Relaxed structures: Cd4HgSe2Te3

One point defect at a time was put into Cd4HgSe2Te3: Se vacancy (site 2 of 2); Hg-on-Cd antisite (site 2 of 4). The perfect cell has 30 atoms. Its lattice was held, and the atoms relaxed.

Cd4HgSe2Te3 (Imm2), relaxed in r2SCAN (VASP):
{"group": "Imm2", "cell": {"a": 4.543, "b": 4.544, "c": 31.643}, "sites": [["Cd", "2a", 0, 0, 0.4093], ["Cd", "2a", 0, 0, 0.5906], ["Cd", "2a", 0, 0, 0.8033], ["Cd", "2a", 0, 0, 0.9999], ["Hg", "2a", 0, 0, 0.1968], ["Se", "2b", 0, 0.5, 0.5451], ["Se", "2b", 0, 0.5, 0.9548], ["Te", "2b", 0, 0.5, 0.1435], ["Te", "2b", 0, 0.5, 0.3564], ["Te", "2b", 0, 0.5, 0.7503]]}

A neutral Se vacancy (site 2 of 2) in Cd4HgSe2Te3 (Imm2), 30-atom cell, relaxed in r2SCAN (VASP):
29
Lattice="4.5432 4.5439 0 9.0864 -4.5439 0 -2.2716 -2.2719 -15.8216" pbc="T T T"
Cd 2.377 -2.778 -15.465
Se 9.321 -2.362 -14.627
Se 0.03 -2.264 -14.445
Se 4.683 -2.277 -14.358
Cd 4.718 -4.689 -13.062
Cd 0.086 0.032 -13.033
Cd 4.583 0.054 -12.912
Te 6.948 -0.032 -11.359
Te 6.914 -4.541 -11.3
Te 2.302 0.049 -11.267
Hg 2.33 -2.29 -9.672
Hg 6.819 -2.273 -9.592
Hg 11.34 -2.222 -9.527
Te 4.549 -2.186 -7.886
Te 4.598 2.28 -7.934
Te 9.064 -2.158 -7.831
Cd 0.087 0.014 -6.28
Cd 4.603 0.076 -6.147
Cd 8.963 0.155 -6.118
Te 6.834 -4.395 -4.6
Te 2.284 -0.064 -4.499
Te 6.741 0.276 -4.308
Cd 10.73 -2.203 -3.311
Cd 6.735 -2.14 -2.839
Cd 6.213 2.5 -2.328
Se 4.437 -2.333 -1.486
Se 8.991 -2.366 -1.391
Cd 4.76 4.026 -0.495
Cd 9.219 -0.046 -0.073

A neutral Se vacancy (site 2 of 2) in Cd4HgSe2Te3 (Imm2), 30-atom cell, relaxed in PBEsol (VASP):
29
Lattice="4.5033 4.5043 0 9.0067 -4.5043 0 -2.2517 -2.2521 -15.6771" pbc="T T T"
Cd 2.361 -2.755 -15.334
Se 9.244 -2.338 -14.498
Se 0.026 -2.244 -14.316
Se 4.648 -2.256 -14.223
Cd 4.668 -4.645 -12.939
Cd 0.083 0.034 -12.91
Cd 4.545 0.055 -12.793
Te 6.851 -4.5 -11.194
Te 2.28 0.047 -11.162
Te 6.886 -0.027 -11.247
Hg 2.308 -2.266 -9.57
Hg 6.766 -2.249 -9.501
Hg 11.245 -2.205 -9.447
Te 4.555 2.255 -7.856
Te 4.514 -2.168 -7.811
Te 8.989 -2.141 -7.759
Cd 0.085 0.013 -6.22
Cd 4.564 0.071 -6.085
Cd 8.884 0.147 -6.062
Te 6.775 -4.355 -4.564
Te 2.263 -0.083 -4.454
Te 6.685 0.291 -4.263
Cd 10.633 -2.189 -3.288
Cd 6.675 -2.117 -2.83
Cd 6.162 2.481 -2.302
Se 4.387 -2.317 -1.493
Se 8.902 -2.354 -1.378
Cd 4.721 4.004 -0.482
Cd 9.138 -0.044 -0.078

A neutral Hg-on-Cd antisite (site 2 of 4) in Cd4HgSe2Te3 (Imm2), 30-atom cell, relaxed in r2SCAN (VASP):
30
Lattice="4.5432 4.5439 0 9.0864 -4.5439 0 -2.2716 -2.2719 -15.8216" pbc="T T T"
Cd 2.266 -2.267 -15.816
Cd 6.82 -2.277 -15.816
Se -0.003 -2.273 -14.39
Se 4.543 -2.272 -14.393
Se 9.09 -2.271 -14.39
Cd 4.542 -4.542 -12.952
Cd 0 0 -12.955
Cd 4.544 -0.002 -12.952
Te 6.816 -4.542 -11.281
Te 2.271 -0.002 -11.281
Te 6.815 0 -11.279
Hg 2.269 -2.272 -9.594
Hg 6.817 -2.272 -9.594
Hg 2.272 2.272 -9.601
Te 4.543 -2.272 -7.905
Te 9.09 -2.268 -7.903
Te 4.54 2.268 -7.903
Cd 0 0 -6.234
Cd 4.552 -0.002 -6.224
Cd 9.078 0.002 -6.224
Te 2.272 -0.036 -4.555
Te 11.358 0.036 -4.555
Te 6.815 0 -4.537
Hg 2.272 2.272 -2.952
Cd 6.818 -2.26 -2.841
Cd 6.811 2.26 -2.841
Se 4.543 -2.272 -1.415
Se 9.09 -2.271 -1.422
Se 4.54 2.271 -1.422
Cd 0 0 -0.005

A neutral Hg-on-Cd antisite (site 2 of 4) in Cd4HgSe2Te3 (Imm2), 30-atom cell, relaxed in PBEsol (VASP):
30
Lattice="4.5033 4.5043 0 9.0067 -4.5043 0 -2.2517 -2.2521 -15.6771" pbc="T T T"
Cd 6.759 -2.256 -15.672
Cd 2.247 -2.248 -15.672
Se -0.003 -2.254 -14.255
Se 4.503 -2.252 -14.257
Se 9.01 -2.251 -14.255
Cd 4.503 -4.503 -12.828
Cd 0 0 -12.831
Cd 4.504 -0.001 -12.828
Te 6.756 -4.503 -11.172
Te 2.251 -0.002 -11.172
Te 6.755 0 -11.171
Hg 2.249 -2.252 -9.504
Hg 6.758 -2.252 -9.504
Hg 2.252 2.252 -9.509
Te 4.503 -2.252 -7.834
Te 9.01 -2.248 -7.83
Te 4.5 2.248 -7.83
Cd 0 0 -6.178
Cd 4.51 -0.003 -6.169
Cd 9 0.003 -6.169
Te 2.252 -0.034 -4.519
Te 6.755 0 -4.503
Te 11.258 0.034 -4.519
Hg 2.252 2.252 -2.92
Cd 6.758 -2.241 -2.825
Cd 6.752 2.241 -2.825
Se 4.503 -2.252 -1.408
Se 9.011 -2.251 -1.415
Se 4.499 2.251 -1.415
Cd 0 0 -0.004
